Relaxed structures: K2SiF6

In K2SiF6, one K atom in 8 was replaced by Rb or Cs. All runs used one cell of 36 atoms, in which the atoms and the lattice relaxed.

K2SiF6 (Fm-3m), relaxed in RPBE (SIESTA):
{"group": "Fm-3m", "cell": {"a": 8.358}, "sites": [["F", "24e", 0, 0, 0.2085], ["K", "8c", 0.25, 0.25, 0.25], ["Si", "4a", 0, 0, 0]]}

Rb substituting for K in K2SiF6 (Fm-3m), 1 in 8, relaxed in r2SCAN (VASP):
{"group": "P-43m", "cell": {"a": 8.068}, "sites": [["F", "12i", 0.036, 0.247, 0.247], ["F", "12i", 0.2462, 0.2462, 0.4574], ["K", "1a", 0, 0, 0], ["K", "3c", 0, 0.5, 0.5], ["K", "3d", 0, 0, 0.5], ["Rb", "1b", 0.5, 0.5, 0.5], ["Si", "4e", 0.2464, 0.2464, 0.2464]]}

Rb substituting for K in K2SiF6 (Fm-3m), 1 in 8, relaxed in LDA (ABINIT):
{"group": "P-43m", "cell": {"a": 7.83}, "sites": [["F", "12i", 0.0317, 0.2471, 0.2471], ["F", "12i", 0.2462, 0.2462, 0.4618], ["K", "1a", 0, 0, 0], ["K", "3c", 0, 0.5, 0.5], ["K", "3d", 0, 0, 0.5], ["Rb", "1b", 0.5, 0.5, 0.5], ["Si", "4e", 0.2464, 0.2464, 0.2464]]}

Rb substituting for K in K2SiF6 (Fm-3m), 1 in 8, relaxed in RPBE (SIESTA):
{"group": "P-43m", "cell": {"a": 8.411}, "sites": [["F", "12i", 0.0398, 0.2473, 0.2473], ["F", "12i", 0.2466, 0.2466, 0.4543], ["K", "1a", 0, 0, 0], ["K", "3c", 0, 0.5, 0.5], ["K", "3d", 0, 0, 0.5], ["Rb", "1b", 0.5, 0.5, 0.5], ["Si", "4e", 0.2468, 0.2468, 0.2468]]}

Cs substituting for K in K2SiF6 (Fm-3m), 1 in 8, relaxed in r2SCAN (VASP) (doubtful):
{"group": "P-43m", "cell": {"a": 8.154}, "sites": [["Cs", "1b", 0.5, 0.5, 0.5], ["F", "12i", 0.0334, 0.2427, 0.2427], ["F", "12i", 0.2409, 0.2409, 0.4506], ["K", "1a", 0, 0, 0], ["K", "3c", 0, 0.5, 0.5], ["K", "3d", 0, 0, 0.5], ["Si", "4e", 0.2414, 0.2414, 0.2414]]}

Cs substituting for K in K2SiF6 (Fm-3m), 1 in 8, relaxed in LDA (ABINIT):
{"group": "P-43m", "cell": {"a": 7.911}, "sites": [["Cs", "1b", 0.5, 0.5, 0.5], ["F", "12i", 0.0291, 0.2428, 0.2428], ["F", "12i", 0.2408, 0.2408, 0.4549], ["K", "1a", 0, 0, 0], ["K", "3c", 0, 0.5, 0.5], ["K", "3d", 0, 0, 0.5], ["Si", "4e", 0.2413, 0.2413, 0.2413]]}

Cs substituting for K in K2SiF6 (Fm-3m), 1 in 8, relaxed in RPBE (SIESTA):
{"group": "P-43m", "cell": {"a": 8.487}, "sites": [["Cs", "1b", 0.5, 0.5, 0.5], ["F", "12i", 0.0376, 0.2437, 0.2437], ["F", "12i", 0.2422, 0.2422, 0.4486], ["K", "1a", 0, 0, 0], ["K", "3c", 0, 0.5, 0.5], ["K", "3d", 0, 0, 0.5], ["Si", "4e", 0.2425, 0.2425, 0.2425]]}
